PtReS4 (P2/m)

This crystal was built from PtMoS4 (P2/m; itself made from PtSe2 by substitution) by replacing Mo by Re.

How was it computed?
We optimised the atoms and lattice with plane-wave rev-vdW-DF2 in VASP, keeping the symmetry.

Computing times, on virtual CPUs of a shared server
Method | k-points | One run
rev-vdW-DF2 (VASP) | 7×10×6 | 3.3 min on 1 CPU
One run is the wall time to compute the 6-atom cell from scratch, at fixed geometry with those k-points, plus any analysis of its bands, orbitals and charges, which differs between methods.

A machine-learned potential finds that this structure, once disturbed, distorts and gains at least 59 meV per atom. The density of states is a broadened average over interpolated bands, and can be 20% or more from the value at the Fermi level itself. The formation energy's elemental references include the S8 molecule.

Where are the atoms?
The crystal is monoclinic (P2/m). Its primitive cell in POSCAR format:
PtReS4
1.0
5.1214 0 -0.1164
0 3.3394 0
-0.1019 0 6.3334
S Re Pt
4 1 1
Direct
0.2578 0.5 0.8321
0.7502 0 0.674
0.2498 0 0.326
0.7422 0.5 0.1679
0 0 0
0 0.5 0.5

What does the calculation predict?
Method | Formation energy (eV/atom) | Volume per atom (Å³) | Density of states at E_F (states/eV per atom)
rev-vdW-DF2 | −0.342 | 18.05 | 0.55

It has no band gap in rev-vdW-DF2, and the states at the Fermi level are mainly Re d and S p.